Relaxed structures: CuSnSbSe3

Films of CuSnSbSe3 with (010) faces were cut to different thicknesses. Each has the bulk's composition, and bare surfaces. Indices refer to the conventional cell of the ordered crystal (P21/m). The in-plane lattice was held at the bulk's, and all atoms relaxed.

The (010) surface of CuSnSbSe3 (P21/m), 4.0 Å film, relaxed in PBEsol:
12
Lattice="8.8313 -0.0015 0 -1.5257 8.1016 0 0 0 14.9962" pbc="T T F"
Se 4.177 7.383 6.299
Se -0.325 1.76 6.415
Se 5.23 3.619 6.373
Sb 2.415 2.559 6.92
Sn 1.072 6.513 7.018
Cu 6.405 7.506 6.96
Cu 0.9 0.594 8.036
Sn 6.233 1.587 7.978
Sb 4.89 5.541 8.076
Se 2.075 4.481 8.623
Se 7.631 6.34 8.582
Se 3.128 0.717 8.697

The (010) surface of CuSnSbSe3 (P21/m), 6.0 Å film, relaxed in PBEsol:
18
Lattice="8.8313 -0.0015 0 -1.5257 8.1016 0 0 0 16.9924" pbc="T T F"
Se 0.025 1.37 6.29
Sb 3.31 2.446 6.497
Se 5.648 3.351 6.482
Se 3.892 7.097 6.465
Sn 0.19 7.472 6.597
Cu 6.073 7.583 7.159
Se 3.757 0.565 8.496
Sn 6.512 1.632 8.496
Cu 0.628 1.818 8.496
Se 2.114 3.828 8.496
Sb 4.528 5.562 8.496
Se 7.552 6.128 8.496
Cu 6.073 7.583 9.833
Sn 0.19 7.472 10.396
Sb 3.31 2.446 10.495
Se 5.648 3.351 10.511
Se 3.892 7.097 10.527
Se 0.025 1.37 10.702

The (010) surface of CuSnSbSe3 (P21/m), 8.0 Å film, relaxed in PBEsol:
24
Lattice="8.8313 -0.0015 0 -1.5257 8.1016 0 0 0 18.9887" pbc="T T F"
Se 5.146 3.403 6.344
Se 4.319 7.276 6.39
Se -0.236 1.539 6.473
Sb 2.477 2.523 6.66
Sn 0.585 6.832 6.819
Cu 6.591 7.422 7.13
Sn 6.284 1.469 8.035
Sb 4.645 5.331 8.088
Se 1.913 4.567 8.197
Se 2.981 0.707 8.535
Se 7.57 5.841 8.552
Cu 0.539 0.864 8.692
Cu 6.767 7.236 10.296
Se -0.264 2.259 10.436
Se 4.325 7.393 10.454
Se 5.393 3.533 10.791
Sb 2.661 2.769 10.9
Sn 1.022 6.631 10.953
Cu 0.714 0.678 11.858
Sn 6.721 1.268 12.169
Sb 4.829 5.577 12.328
Se 7.541 6.561 12.516
Se 2.987 0.824 12.598
Se 2.16 4.697 12.645
